Relaxed structures: Hf2CN

One point defect at a time was put into Hf2CN: C vacancy; N vacancy; Hf vacancy (next to 1 C and 3 N). The perfect cell has 28 atoms. Its lattice was held, and the atoms relaxed.

Hf2CN (R3m), relaxed in r2SCAN:
{"group": "R3m", "cell": {"a": 3.509, "c": 17.067}, "sites": [["C", "3a", 0, 0, 0.8766], ["Hf", "3a", 0, 0, 0.0009], ["Hf", "3a", 0, 0, 0.4997], ["N", "3a", 0, 0, 0.3729]]}

A neutral C vacancy in Hf2CN (R3m), 28-atom cell, relaxed in r2SCAN:
{"group": "R3", "cell": {"a": 9.283, "c": 17.067}, "sites": [["C", "9b", 0.0513, 0.8105, 0.1142], ["C", "9b", 0.1396, 0.4246, 0.4462], ["Hf", "3a", 0, 0, 0.0712], ["Hf", "3a", 0, 0, 0.5799], ["Hf", "9b", 0.0468, 0.8081, 0.7378], ["Hf", "9b", 0.0495, 0.8105, 0.2395], ["Hf", "9b", 0.1432, 0.4286, 0.5707], ["Hf", "9b", 0.1465, 0.4328, 0.0701], ["N", "3a", 0, 0, 0.9448], ["N", "9b", 0.0478, 0.8101, 0.6114], ["N", "9b", 0.1416, 0.4256, 0.9455]]}

A neutral C vacancy in Hf2CN (R3m), 28-atom cell, relaxed in PBEsol:
{"group": "R3", "cell": {"a": 9.233, "c": 16.975}, "sites": [["C", "9b", 0.0516, 0.8105, 0.8283], ["C", "9b", 0.1396, 0.4245, 0.1603], ["Hf", "3a", 0, 0, 0.2922], ["Hf", "3a", 0, 0, 0.7854], ["Hf", "9b", 0.047, 0.8082, 0.4519], ["Hf", "9b", 0.0497, 0.8107, 0.9539], ["Hf", "9b", 0.1428, 0.4285, 0.2852], ["Hf", "9b", 0.1472, 0.4337, 0.7848], ["N", "3a", 0, 0, 0.6591], ["N", "9b", 0.0477, 0.8105, 0.3257], ["N", "9b", 0.1421, 0.426, 0.6603]]}

A neutral N vacancy in Hf2CN (R3m), 28-atom cell, relaxed in r2SCAN:
{"group": "R3", "cell": {"a": 9.283, "c": 17.067}, "sites": [["C", "3a", 0, 0, 0.59], ["C", "9b", 0.0475, 0.8123, 0.2574], ["C", "9b", 0.1441, 0.428, 0.5914], ["Hf", "3a", 0, 0, 0.21], ["Hf", "3a", 0, 0, 0.7144], ["Hf", "9b", 0.0413, 0.8019, 0.382], ["Hf", "9b", 0.0501, 0.8102, 0.882], ["Hf", "9b", 0.1372, 0.4221, 0.7152], ["Hf", "9b", 0.1411, 0.4275, 0.2133], ["N", "9b", 0.0486, 0.8128, 0.7548], ["N", "9b", 0.1405, 0.4337, 0.0867]]}

A neutral N vacancy in Hf2CN (R3m), 28-atom cell, relaxed in PBEsol:
{"group": "R3", "cell": {"a": 9.233, "c": 16.975}, "sites": [["C", "3a", 0, 0, 0.7328], ["C", "9b", 0.0472, 0.8122, 0.4], ["C", "9b", 0.1439, 0.428, 0.7346], ["Hf", "3a", 0, 0, 0.3528], ["Hf", "3a", 0, 0, 0.8575], ["Hf", "9b", 0.0418, 0.8029, 0.5248], ["Hf", "9b", 0.0499, 0.8103, 0.0246], ["Hf", "9b", 0.1388, 0.4239, 0.8586], ["Hf", "9b", 0.1411, 0.4275, 0.3561], ["N", "9b", 0.0489, 0.8123, 0.8975], ["N", "9b", 0.14, 0.4325, 0.2295]]}

A neutral Hf vacancy (next to 1 C and 3 N) in Hf2CN (R3m), 28-atom cell, relaxed in r2SCAN:
{"group": "R3", "cell": {"a": 9.283, "c": 17.067}, "sites": [["C", "3a", 0, 0, 0.8488], ["C", "9b", 0.0477, 0.8111, 0.5462], ["C", "9b", 0.1455, 0.4282, 0.8752], ["Hf", "3a", 0, 0, 0.5015], ["Hf", "9b", 0.0408, 0.8099, 0.6701], ["Hf", "9b", 0.0496, 0.8064, 0.1665], ["Hf", "9b", 0.1395, 0.425, 0.4975], ["Hf", "9b", 0.1504, 0.4287, 0.0005], ["N", "3a", 0, 0, 0.3736], ["N", "9b", 0.0499, 0.7762, 0.0467], ["N", "9b", 0.1289, 0.4201, 0.3723]]}
